Tetragonal FeNi2Ga from first principles

FeNi2Ga was built from FePt2Ga (I4/mmm) by replacing Pt by Ni.

Method
The geometry is from PBEsol (VASP, 450 eV cutoff) under symmetry constraints. Single-point runs followed with v2-sregTM (VASP). Values from the machine-learned potential PET-OMat-S follow a separate relaxation.

Computing times, on virtual CPUs of a shared Intel Xeon server
Method | k-points | One run
PBEsol (VASP) | 14×14×14 | not given
v2-sregTM (VASP) | 14×14×14 | not given
r2SCAN (VASP) | 14×14×14 | not given
PET-OMat-S | n/a | under 1 s on 1 CPU
PBEsol+DMFT (w2dynamics) | 18×18×18 | 9.7 min on 8 CPUs
One run is the wall time to compute the 4-atom cell from scratch, at fixed geometry with those k-points, plus any analysis of its bands, orbitals and charges, which differs between methods. DMFT's k-points and times are for primitive cells, which can have fewer atoms, and one run covers its bands and all the iterations of its loop.

The anisotropy is the energy with the spins across an axis, as a mean over such directions, less that with them along it. Here that axis is the crystal's main axis of symmetry. It is the spin-orbit part alone, with no dipolar or shape energy, for a perfectly ordered crystal at 0 K, from the magnetic force theorem on a finer k-mesh than the one listed (in the first method, 24×24×24). In tests on 17 metals, PBEsol gave the measured sign for 16, but came within a factor of two for only 10. v2-sregTM is a simplified and regularised form of Tao and Mo's meta-GGA. Bulk FeNi2Ga was computed with parallel spins. At its relaxed geometry under PBEsol, the lower of two antiparallel starts ends about 105 meV per magnetic atom higher, and no other order was tried.

Structure
Tetragonal, I4/mmm (No. 139), with a = 3.620 Å, c = 6.889 Å
Fe 2a (0, 0, 0)
Ga 2b (0, 0, 1/2)
Ni 4d (0, 1/2, 1/4)

Properties
Property | Method and value
Formation energy (eV/atom) | PBEsol gives −0.243, PET-OMat-S gives −0.209
Spin moment per atom (μB) | PBEsol gives 0.81, v2-sregTM gives 0.84
Volume per atom (Å³) | PBEsol gives 11.29, PET-OMat-S gives 11.73
Magnetocrystalline anisotropy (positive for an easy axis), in meV/atom | PBEsol gives 0.020

It has no band gap in PBEsol, and the states at the Fermi level are mainly Ni d and Fe d. Dynamical mean-field theory (PBEsol+DMFT in w2dynamics; U = 6.6 eV and J = 0.82 eV on Fe d; U = 8.5 eV and J = 0.93 eV on Ni d) describes the paramagnet at 600 K. Such results depend on U and J. The paramagnet is a bad metal, in which d electrons of Fe scatter too strongly to form quasiparticles, so it has no mass enhancement. It has unscreened d moments of up to 2.3 μB.

Stability
At 0 K, PBEsol finds no imaginary vibration at the zone centre.